Relaxed structures: Hf4Se7Te

Biaxial strain was applied to Hf4Se7Te in the (001) plane. Positive strain is tensile. Indices refer to the conventional cell of the ordered crystal (Pm). On the hexagonal axes of the simpler crystal in which Se and Te aren't told apart, (001) is of the type {0001}. The atoms and the rest of the lattice relaxed, so that the only stress is the imposed one.

Hf4Se7Te (Pm), +1% biaxial strain in the (001) plane, relaxed in PBE+D3(BJ) (VASP):
{"group": "Pm", "cell": {"a": 6.512, "b": 3.77, "c": 12.326, "beta": 90.14}, "sites": [["Hf", "1a", 0.0002, 0, 0.4959], ["Hf", "1a", 0.9953, 0, 0.0075], ["Hf", "1b", 0.5007, 0.5, 0.4973], ["Hf", "1b", 0.5044, 0.5, 0.0093], ["Se", "1a", 0.3341, 0, 0.3704], ["Se", "1a", 0.665, 0, 0.1345], ["Se", "1a", 0.6687, 0, 0.6242], ["Se", "1b", 0.1657, 0.5, 0.623], ["Se", "1b", 0.1684, 0.5, 0.1321], ["Se", "1b", 0.8323, 0.5, 0.3693], ["Se", "1b", 0.8335, 0.5, 0.8796], ["Te", "1a", 0.3316, 0, 0.8571]]}

Hf4Se7Te (Pm), +2% biaxial strain in the (001) plane, relaxed in PBE+D3(BJ) (VASP):
{"group": "Pm", "cell": {"a": 6.577, "b": 3.807, "c": 12.265, "beta": 90.12}, "sites": [["Hf", "1a", 0.0002, 0, 0.496], ["Hf", "1a", 0.9953, 0, 0.0073], ["Hf", "1b", 0.5008, 0.5, 0.4973], ["Hf", "1b", 0.5042, 0.5, 0.0091], ["Se", "1a", 0.3341, 0, 0.3712], ["Se", "1a", 0.6649, 0, 0.1336], ["Se", "1a", 0.6687, 0, 0.6236], ["Se", "1b", 0.1659, 0.5, 0.6222], ["Se", "1b", 0.1681, 0.5, 0.1311], ["Se", "1b", 0.8325, 0.5, 0.3702], ["Se", "1b", 0.8334, 0.5, 0.8803], ["Te", "1a", 0.3319, 0, 0.858]]}

Hf4Se7Te (Pm), +3% biaxial strain in the (001) plane, relaxed in PBE+D3(BJ) (VASP):
{"group": "Pm", "cell": {"a": 6.641, "b": 3.845, "c": 12.206, "beta": 90.1}, "sites": [["Hf", "1a", 0.0002, 0, 0.4962], ["Hf", "1a", 0.9951, 0, 0.0073], ["Hf", "1b", 0.5009, 0.5, 0.4973], ["Hf", "1b", 0.5042, 0.5, 0.009], ["Se", "1a", 0.3342, 0, 0.3721], ["Se", "1a", 0.6648, 0, 0.1327], ["Se", "1a", 0.6686, 0, 0.6228], ["Se", "1b", 0.1659, 0.5, 0.6214], ["Se", "1b", 0.168, 0.5, 0.1303], ["Se", "1b", 0.8326, 0.5, 0.3711], ["Se", "1b", 0.8334, 0.5, 0.881], ["Te", "1a", 0.332, 0, 0.8588]]}

Hf4Se7Te (Pm), +3% biaxial strain in the (001) plane, other dimensions held, relaxed in PBE+D3(BJ) (VASP):
{"group": "Pm", "cell": {"a": 6.641, "b": 3.845, "c": 12.377, "beta": 90.11}, "sites": [["Hf", "1a", 0.0002, 0, 0.4961], ["Hf", "1a", 0.9954, 0, 0.0075], ["Hf", "1b", 0.5007, 0.5, 0.4971], ["Hf", "1b", 0.5042, 0.5, 0.009], ["Se", "1a", 0.334, 0, 0.3734], ["Se", "1a", 0.6648, 0, 0.1312], ["Se", "1a", 0.6683, 0, 0.6211], ["Se", "1b", 0.1661, 0.5, 0.62], ["Se", "1b", 0.1683, 0.5, 0.129], ["Se", "1b", 0.8326, 0.5, 0.3725], ["Se", "1b", 0.8335, 0.5, 0.8828], ["Te", "1a", 0.332, 0, 0.8604]]}
